Relaxed structures: SiTe

In SiTe, every Si atom was replaced by Ge or Sn. Each began in the structure of SiTe, and the atoms and the lattice relaxed within its symmetry.

SiTe (Cmc21), relaxed in HSE06+D3(BJ) (our DFT code):
{"group": "Cmc2_1", "cell": {"a": 3.805, "b": 13.986, "c": 3.99}, "sites": [["Si", "4a", 0, 0.0435, 0.9884], ["Te", "4a", 0, 0.3449, 0.6204]]}

SiTe (Cmc21), relaxed in optB88-vdW (CP2K):
{"group": "Cmc2_1", "cell": {"a": 3.901, "b": 14.821, "c": 4.1}, "sites": [["Si", "4a", 0, 0.0414, 0.0113], ["Te", "4a", 0, 0.3481, 0.5975]]}

GeTe (Cmcm), relaxed in r2SCAN+D3(BJ) (our DFT code):
{"group": "Cmcm", "cell": {"a": 3.937, "b": 14.762, "c": 4.252}, "sites": [["Ge", "4c", 0, 0.0452, 0.75], ["Te", "4c", 0, 0.3395, 0.25]]}

GeTe (Cmcm), relaxed in rVV10 (our DFT code):
{"group": "Cmcm", "cell": {"a": 4.069, "b": 14.41, "c": 4.376}, "sites": [["Ge", "4c", 0, 0.0474, 0.25], ["Te", "4c", 0, 0.3316, 0.75]]}

GeTe (Cmcm), relaxed in rev-vdW-DF2 (VASP):
{"group": "Cmcm", "cell": {"a": 4.033, "b": 14.177, "c": 4.333}, "sites": [["Ge", "4c", 0, 0.0477, 0.75], ["Te", "4c", 0, 0.3298, 0.25]]}

GeTe (Cmcm), relaxed in SCAN+rVV10 (VASP):
{"group": "Cmcm", "cell": {"a": 3.961, "b": 14.446, "c": 4.24}, "sites": [["Ge", "4c", 0, 0.0461, 0.75], ["Te", "4c", 0, 0.3359, 0.25]]}

GeTe (Cmcm), relaxed in HSE06+D3(BJ) (our DFT code):
{"group": "Cmcm", "cell": {"a": 3.921, "b": 14.169, "c": 4.163}, "sites": [["Ge", "4c", 0, 0.0472, 0.75], ["Te", "4c", 0, 0.3338, 0.25]]}

SnTe (Cmcm), relaxed in r2SCAN+D3(BJ) (our DFT code):
{"group": "Cmcm", "cell": {"a": 4.203, "b": 15.025, "c": 4.814}, "sites": [["Sn", "4c", 0, 0.0521, 0.75], ["Te", "4c", 0, 0.3266, 0.25]]}

SnTe (Cmcm), relaxed in rVV10 (our DFT code) (doubtful: it relaxed to a cell whose proportions differ from the given one's by over 8%):
{"group": "Cmcm", "cell": {"a": 4.331, "b": 14.357, "c": 5.007}, "sites": [["Sn", "4c", 0, 0.0544, 0.25], ["Te", "4c", 0, 0.3158, 0.75]]}

SnTe (Cmcm), relaxed in rev-vdW-DF2 (VASP) (doubtful: it relaxed to a cell whose proportions differ from the given one's by over 8%):
{"group": "Cmcm", "cell": {"a": 4.281, "b": 14.234, "c": 4.939}, "sites": [["Sn", "4c", 0, 0.0542, 0.75], ["Te", "4c", 0, 0.3157, 0.25]]}

SnTe (Cmcm), relaxed in r2SCAN+rVV10 (VASP):
{"group": "Cmcm", "cell": {"a": 4.208, "b": 14.974, "c": 4.814}, "sites": [["Sn", "4c", 0, 0.0523, 0.25], ["Te", "4c", 0, 0.3257, 0.75]]}

SnTe (Cmcm), relaxed in SCAN+rVV10 (VASP):
{"group": "Cmcm", "cell": {"a": 4.227, "b": 14.674, "c": 4.811}, "sites": [["Sn", "4c", 0, 0.0532, 0.75], ["Te", "4c", 0, 0.3222, 0.25]]}

SnTe (Cmcm), relaxed in HSE06+D3(BJ) (our DFT code):
{"group": "Cmcm", "cell": {"a": 4.187, "b": 14.38, "c": 4.684}, "sites": [["Sn", "4c", 0, 0.0543, 0.25], ["Te", "4c", 0, 0.3207, 0.75]]}

SnTe (Cmcm), relaxed in optB88-vdW (CP2K):
{"group": "Cmcm", "cell": {"a": 4.301, "b": 14.938, "c": 4.979}, "sites": [["Sn", "4c", 0, 0.0539, 0.75], ["Te", "4c", 0, 0.3212, 0.25]]}

GeTe (Cmc21), held on the lattice of SiTe, relaxed in r2SCAN+D3(BJ) (our DFT code):
{"group": "Cmc2_1", "cell": {"a": 3.834, "b": 14.729, "c": 4.06}, "sites": [["Ge", "4a", 0, 0.0469, 0.0024], ["Te", "4a", 0, 0.3393, 0.6064]]}

GeTe (Cmc21), held on the lattice of SiTe, relaxed in rVV10 (our DFT code):
{"group": "Cmc2_1", "cell": {"a": 3.919, "b": 14.545, "c": 4.107}, "sites": [["Ge", "4a", 0, 0.0494, 0.0098], ["Te", "4a", 0, 0.3315, 0.599]]}

GeTe (Cmc21), held on the lattice of SiTe, relaxed in rev-vdW-DF2 (VASP):
{"group": "Cmc2_1", "cell": {"a": 3.879, "b": 14.302, "c": 4.072}, "sites": [["Ge", "4a", 0, 0.0519, 0.55], ["Te", "4a", 0, 0.3377, 0.8412]]}

GeTe (Cmc21), held on the lattice of SiTe, relaxed in SCAN+rVV10 (VASP):
{"group": "Cmc2_1", "cell": {"a": 3.836, "b": 14.687, "c": 4.058}, "sites": [["Ge", "4a", 0, 0.0473, 0.5075], ["Te", "4a", 0, 0.3392, 0.8837]]}

GeTe (Cmc21), held on the lattice of SiTe, relaxed in HSE06+D3(BJ) (our DFT code):
{"group": "Cmc2_1", "cell": {"a": 3.806, "b": 13.991, "c": 3.99}, "sites": [["Ge", "4a", 0, 0.0499, 0.5366], ["Te", "4a", 0, 0.3378, 0.8546]]}
